Monoclinic TiNbCN from first principles

The starting structure is that of TiN (Fm-3m), with 1/2 of the Ti replaced by Nb and 1/2 of the N replaced by C in one ordered arrangement.

How was it computed?
We optimised the atoms and lattice with plane-wave r2SCAN in our DFT code, keeping the symmetry. For comparison we relaxed it with PBEsol (our DFT code).

Computing times, on virtual CPUs of a shared AMD EPYC server
Method | k-points | One run
r2SCAN (our DFT code) | 8×13×8 | 1.8 min on 1 CPU
PBEsol (our DFT code) | 8×13×8 | 57 s on 1 CPU
OFR2 (VASP) | 8×13×8 | not given
r2SCAN+D3(BJ)-ATM (our DFT code) | 8×13×8 | 74 s on 1 CPU
HSE06 (our DFT code) | 7×11×7 | 71 s on 6 CPUs
HISS (our DFT code) | 7×11×7 | 72 s on 6 CPUs
PBEsol+DMFT (w2dynamics) | 12×8×8 | not given
One run is the wall time to compute the 8-atom cell from scratch, at fixed geometry with those k-points, plus any analysis of its bands, orbitals and charges, which differs between methods. DMFT's k-points and times are for primitive cells, which can have fewer atoms, and one run covers its bands and all the iterations of its loop.

The formation energy's elemental references include diamond-cubic C. The resistivity is only the part that phonons cause in a perfect, ordered crystal, by the Boltzmann equation with harmonic phonons and no thermal expansion. In tests, half of 74 compounds measured 1.1 to 2 times r2SCAN's value, or 1.2 to 2.1 times PBEsol's, in part from their defects. A quarter measured more, carbides often several times as much, and a few about a third less than was computed. The mean over directions is the inverse of the mean conductivity, and is near a polycrystal's value.

What does the calculation predict?
Formation energy (eV/atom): r2SCAN gives −1.253, PBEsol gives −1.208
Volume per atom (Å³): r2SCAN gives 10.43, PBEsol gives 10.21
Resistivity from phonons at 300 K (mean over directions), in μΩ cm: r2SCAN gives 22.9, PBEsol gives 18.1
Bulk modulus (GPa): PBEsol gives 299

It has no band gap in r2SCAN, and the states at the Fermi level are mainly Nb d and Ti d. It has none in HSE06 or HISS either. Dynamical mean-field theory (PBEsol+DMFT in w2dynamics; U = 3.1 eV and J = 0.48 eV on Nb d; U = 4.6 eV and J = 0.57 eV on Ti d; a static U of 6 eV on N p) describes the paramagnet at 600 K. Such results depend on U and J, and some true Mott insulators stay metals. The paramagnet is a Fermi liquid. It has a mass enhancement of 1.1 and no large unscreened d moment.

What is known of its stability?
At 0 K, r2SCAN finds no imaginary vibration in a supercell of 128 atoms.

Where are the atoms?
The crystal is monoclinic (P21/m). Its primitive cell in extended XYZ format, in Å:
8
Lattice="5.3625 0 0.0081 0 3.0826 0 -1.7799 0 5.0455" pbc="T T T"
C -1.337 2.312 3.833
C 4.919 0.771 1.22
N 1.343 0.771 3.832
N 2.24 2.312 1.222
Ti 4.058 2.312 0.021
Ti -0.475 0.771 5.033
Nb 3.186 0.771 2.54
Nb 0.397 2.312 2.513